Monoclinic NaLi3Ta2Nb2O12 from first principles

This crystal was modelled from Li2TaNbO6 (Amm2; itself made from LiTaO3 by substitution) by replacing 25% of the Li by Na in an ordered pattern.

How was it computed?
We optimised the atoms and lattice with plane-wave PBE in VASP, keeping the symmetry. For comparison we relaxed it with the machine-learned potential SevenNet-0+D3(BJ).

Computing times, on virtual CPUs of a shared server
Method | k-points | One run
PBE (VASP) | 3×3×3 | 7.7 min on 1 CPU
SevenNet-0+D3(BJ) | n/a | under 1 s on 1 CPU
One run is the wall time to compute the 20-atom cell from scratch, at fixed geometry with those k-points, plus any analysis of its bands, orbitals and charges, which differs between methods.

Where are the atoms?
The crystal is monoclinic (Cm). Its primitive cell in extended XYZ format, in Å:
20
Lattice="0 -6.8779 0 5.7421 -3.4389 3.9779 -5.5921 3.4389 3.7531" pbc="T T T"
Na 4.321 -6.878 3.965
Li -1.339 0 3.846
Li 1.41 -6.878 3.873
Li -4.104 0 3.814
O 2.623 -6.878 2.341
O -2.718 0 2.43
O 0.035 0 5.228
O 0.284 -3.439 1.565
O 4.325 -9.076 3.948
O -1.341 -2.173 3.837
O 1.512 -4.705 4.044
O -4.191 2.173 3.627
O 4.325 -4.68 3.948
O -1.341 -4.705 3.837
O 1.512 -2.173 4.044
O -4.191 -2.173 3.627
Nb -2.81 -3.439 4.318
Nb 2.931 -3.439 4.618
Ta 0.129 0 7.038
Ta 0.127 -3.439 3.362

What does the calculation predict?
Method | Band gap (eV) | Formation energy (eV/atom) | Volume per atom (Å³) | Bulk modulus (GPa)
PBE | 3.55 | −2.523 | 15.06 | n/a
SevenNet-0+D3(BJ) | n/a | −2.464 | 14.82 | 67

In PBE the gap is nearly direct in this ordered cell; the valence edge is mainly O p; the conduction edge is mainly Nb d.

What is known of its stability?
At 0 K, SevenNet-0+D3(BJ) finds no imaginary vibration in a supercell of 40 atoms. Its PBE energy of mixing from Li2TaNbO6 and Na2TaNbO6 in the Amm2 structure is +4 meV/atom.